Relaxed structures: Ga8N3As4Sb

The amount of Si in Ga8N3As4Sb was varied, by putting it in place of one As atom (site 2 of 4) in cells of 48 and 16 atoms. In each cell the atoms and the lattice relaxed.

Ga8N3As4Sb (P3m1), relaxed in PBEsol (our DFT code):
{"group": "P3m1", "cell": {"a": 3.733, "c": 24.937}, "sites": [["As", "1a", 0, 0, 0.199], ["As", "1a", 0, 0, 0.7277], ["As", "1a", 0, 0, 0.9634], ["As", "1c", "2/3", "1/3", 0.3351], ["Ga", "1a", 0, 0, 0.0996], ["Ga", "1a", 0, 0, 0.373], ["Ga", "1a", 0, 0, 0.6299], ["Ga", "1a", 0, 0, 0.865], ["Ga", "1c", "2/3", "1/3", 0.0031], ["Ga", "1c", "2/3", "1/3", 0.2365], ["Ga", "1c", "2/3", "1/3", 0.533], ["Ga", "1c", "2/3", "1/3", 0.7675], ["N", "1c", "2/3", "1/3", 0.0815], ["N", "1c", "2/3", "1/3", 0.6096], ["N", "1c", "2/3", "1/3", 0.8456], ["Sb", "1a", 0, 0, 0.4783]]}

Ga8N3As4Sb (P3m1), relaxed in HSE06 (our DFT code):
{"group": "P3m1", "cell": {"a": 3.75, "c": 24.911}, "sites": [["As", "1a", 0, 0, 0.1994], ["As", "1a", 0, 0, 0.7277], ["As", "1a", 0, 0, 0.9637], ["As", "1c", "2/3", "1/3", 0.3357], ["Ga", "1a", 0, 0, 0.1001], ["Ga", "1a", 0, 0, 0.3734], ["Ga", "1a", 0, 0, 0.63], ["Ga", "1a", 0, 0, 0.8654], ["Ga", "1c", "2/3", "1/3", 0.0026], ["Ga", "1c", "2/3", "1/3", 0.2368], ["Ga", "1c", "2/3", "1/3", 0.532], ["Ga", "1c", "2/3", "1/3", 0.767], ["N", "1c", "2/3", "1/3", 0.0812], ["N", "1c", "2/3", "1/3", 0.6091], ["N", "1c", "2/3", "1/3", 0.8451], ["Sb", "1a", 0, 0, 0.479]]}

Ga8N3As4Sb (P3m1), relaxed in LDA (SIESTA):
{"group": "P3m1", "cell": {"a": 3.725, "c": 24.832}, "sites": [["As", "1a", 0, 0, 0.1991], ["As", "1a", 0, 0, 0.7276], ["As", "1a", 0, 0, 0.9634], ["As", "1c", "2/3", "1/3", 0.3353], ["Ga", "1a", 0, 0, 0.0998], ["Ga", "1a", 0, 0, 0.3733], ["Ga", "1a", 0, 0, 0.6298], ["Ga", "1a", 0, 0, 0.865], ["Ga", "1c", "2/3", "1/3", 0.0029], ["Ga", "1c", "2/3", "1/3", 0.2366], ["Ga", "1c", "2/3", "1/3", 0.5326], ["Ga", "1c", "2/3", "1/3", 0.7672], ["N", "1c", "2/3", "1/3", 0.0816], ["N", "1c", "2/3", "1/3", 0.6096], ["N", "1c", "2/3", "1/3", 0.8456], ["Sb", "1a", 0, 0, 0.4786]]}

Si substituting for As (site 2 of 4) in Ga8N3As4Sb (P3m1), 8.33% Si, relaxed in r2SCAN (our DFT code):
{"group": "P31m", "cell": {"a": 6.466, "c": 24.969}, "sites": [["As", "2b", "1/3", "2/3", 0.3349], ["As", "3c", 0, 0.3296, 0.1994], ["As", "3c", 0, 0.3331, 0.7278], ["As", "3c", 0, 0.3334, 0.9634], ["Ga", "1a", 0, 0, 0.003], ["Ga", "1a", 0, 0, 0.2407], ["Ga", "1a", 0, 0, 0.532], ["Ga", "1a", 0, 0, 0.7673], ["Ga", "2b", "1/3", "2/3", 0.0031], ["Ga", "2b", "1/3", "2/3", 0.2365], ["Ga", "2b", "1/3", "2/3", 0.5332], ["Ga", "2b", "1/3", "2/3", 0.7671], ["Ga", "3c", 0, 0.3272, 0.3708], ["Ga", "3c", 0, 0.3328, 0.6304], ["Ga", "3c", 0, 0.3332, 0.1012], ["Ga", "3c", 0, 0.3334, 0.8656], ["N", "1a", 0, 0, 0.081], ["N", "1a", 0, 0, 0.6089], ["N", "1a", 0, 0, 0.8451], ["N", "2b", "1/3", "2/3", 0.0811], ["N", "2b", "1/3", "2/3", 0.6098], ["N", "2b", "1/3", "2/3", 0.845], ["Sb", "3c", 0, 0.3358, 0.4775], ["Si", "1a", 0, 0, 0.3359]]}

Si substituting for As (site 2 of 4) in Ga8N3As4Sb (P3m1), 8.33% Si, relaxed in PBEsol (our DFT code):
{"group": "P31m", "cell": {"a": 6.438, "c": 25.01}, "sites": [["As", "2b", "1/3", "2/3", 0.3346], ["As", "3c", 0, 0.329, 0.1989], ["As", "3c", 0, 0.3331, 0.7275], ["As", "3c", 0, 0.3334, 0.9631], ["Ga", "1a", 0, 0, 0.0033], ["Ga", "1a", 0, 0, 0.241], ["Ga", "1a", 0, 0, 0.5325], ["Ga", "1a", 0, 0, 0.7678], ["Ga", "2b", "1/3", "2/3", 0.0034], ["Ga", "2b", "1/3", "2/3", 0.2366], ["Ga", "2b", "1/3", "2/3", 0.5338], ["Ga", "2b", "1/3", "2/3", 0.7676], ["Ga", "3c", 0, 0.3273, 0.3714], ["Ga", "3c", 0, 0.3327, 0.6299], ["Ga", "3c", 0, 0.3332, 0.1005], ["Ga", "3c", 0, 0.3334, 0.8651], ["N", "1a", 0, 0, 0.0813], ["N", "1a", 0, 0, 0.6092], ["N", "1a", 0, 0, 0.8456], ["N", "2b", "1/3", "2/3", 0.0814], ["N", "2b", "1/3", "2/3", 0.6103], ["N", "2b", "1/3", "2/3", 0.8454], ["Sb", "3c", 0, 0.3361, 0.4773], ["Si", "1a", 0, 0, 0.3357]]}

Si substituting for As (site 2 of 4) in Ga8N3As4Sb (P3m1), 8.33% Si, relaxed in HSE06 (our DFT code):
{"group": "P31m", "cell": {"a": 6.466, "c": 25.035}, "sites": [["As", "2b", "1/3", "2/3", 0.3347], ["As", "3c", 0, 0.3294, 0.199], ["As", "3c", 0, 0.3331, 0.7279], ["As", "3c", 0, 0.3334, 0.9633], ["Ga", "1a", 0, 0, 0.003], ["Ga", "1a", 0, 0, 0.2405], ["Ga", "1a", 0, 0, 0.5325], ["Ga", "1a", 0, 0, 0.7676], ["Ga", "2b", "1/3", "2/3", 0.0031], ["Ga", "2b", "1/3", "2/3", 0.2363], ["Ga", "2b", "1/3", "2/3", 0.5337], ["Ga", "2b", "1/3", "2/3", 0.7674], ["Ga", "3c", 0, 0.3275, 0.3708], ["Ga", "3c", 0, 0.3328, 0.6307], ["Ga", "3c", 0, 0.3332, 0.1009], ["Ga", "3c", 0, 0.3334, 0.8654], ["N", "1a", 0, 0, 0.0808], ["N", "1a", 0, 0, 0.6091], ["N", "1a", 0, 0, 0.8452], ["N", "2b", "1/3", "2/3", 0.0809], ["N", "2b", "1/3", "2/3", 0.61], ["N", "2b", "1/3", "2/3", 0.8451], ["Sb", "3c", 0, 0.3359, 0.4775], ["Si", "1a", 0, 0, 0.3358]]}

Si substituting for As (site 2 of 4) in Ga8N3As4Sb (P3m1), 25% Si, relaxed in r2SCAN (our DFT code):
16
Lattice="3.7005 0 0 -1.8502 3.2047 0 0 0 25.1348" pbc="T T T"
Ga 1.85 1.068 0.076
N 1.85 1.068 2.018
Ga 0 0 2.547
As 0 0 4.987
Ga 1.85 1.068 6.015
Si 1.85 1.068 8.406
Ga 0 0 9.357
Sb 0 0 11.998
Ga 1.85 1.068 13.408
N 1.85 1.068 15.325
Ga 0 0 15.854
As 0 0 18.285
Ga 1.85 1.068 19.289
N 1.85 1.068 21.234
Ga 0 0 21.752
As 0 0 24.194

Si substituting for As (site 2 of 4) in Ga8N3As4Sb (P3m1), 25% Si, relaxed in PBEsol (our DFT code):
16
Lattice="3.6818 0 0 -1.8409 3.1885 0 0 0 25.2" pbc="T T T"
Ga 1.841 1.063 0.089
N 1.841 1.063 2.03
Ga 0 0 2.539
As 0 0 4.987
Ga 1.841 1.063 6.038
Si 1.841 1.063 8.423
Ga 0 0 9.39
Sb 0 0 12.022
Ga 1.841 1.063 13.458
N 1.841 1.063 15.376
Ga 0 0 15.884
As 0 0 18.325
Ga 1.841 1.063 19.352
N 1.841 1.063 21.298
Ga 0 0 21.795
As 0 0 24.245

Si substituting for As (site 2 of 4) in Ga8N3As4Sb (P3m1), 25% Si, relaxed in HSE06 (our DFT code):
16
Lattice="3.6988 0 0 -1.8494 3.2033 0 0 0 25.2166" pbc="T T T"
Ga 1.849 1.068 0.074
N 1.849 1.068 2.016
Ga 0 0 2.54
As 0 0 4.985
Ga 1.849 1.068 6.016
Si 1.849 1.068 8.417
Ga 0 0 9.406
Sb 0 0 12.05
Ga 1.849 1.068 13.471
N 1.849 1.068 15.386
Ga 0 0 15.917
As 0 0 18.351
Ga 1.849 1.068 19.36
N 1.849 1.068 21.303
Ga 0 0 21.82
As 0 0 24.266

Si substituting for As (site 2 of 4) in Ga8N3As4Sb (P3m1), 25% Si, relaxed in LDA (SIESTA):
16
Lattice="3.673 0 0 -1.8365 3.1809 0 0 0 25.0917" pbc="T T T"
Ga 1.837 1.06 0.084
N 1.837 1.06 2.023
Ga 0 0 2.532
As 0 0 4.968
Ga 1.837 1.06 6.017
Si 1.837 1.06 8.393
Ga 0 0 9.352
Sb 0 0 11.972
Ga 1.837 1.06 13.389
N 1.837 1.06 15.306
Ga 0 0 15.815
As 0 0 18.245
Ga 1.837 1.06 19.263
N 1.837 1.06 21.206
Ga 0 0 21.703
As 0 0 24.142
